Relaxed structures: InAl4

In InAl4, every In atom was replaced by Mg, Ga or Sn. Each began in the structure of InAl4, and the atoms and the lattice relaxed within its symmetry.

MgAl4 (I4/mmm), relaxed in PBE (VASP):
{"group": "I4/mmm", "cell": {"a": 2.928, "c": 20.525}, "sites": [["Al", "4e", 0, 0, 0.1062], ["Al", "4e", 0, 0, 0.2973], ["Mg", "2b", 0, 0, 0.5]]}
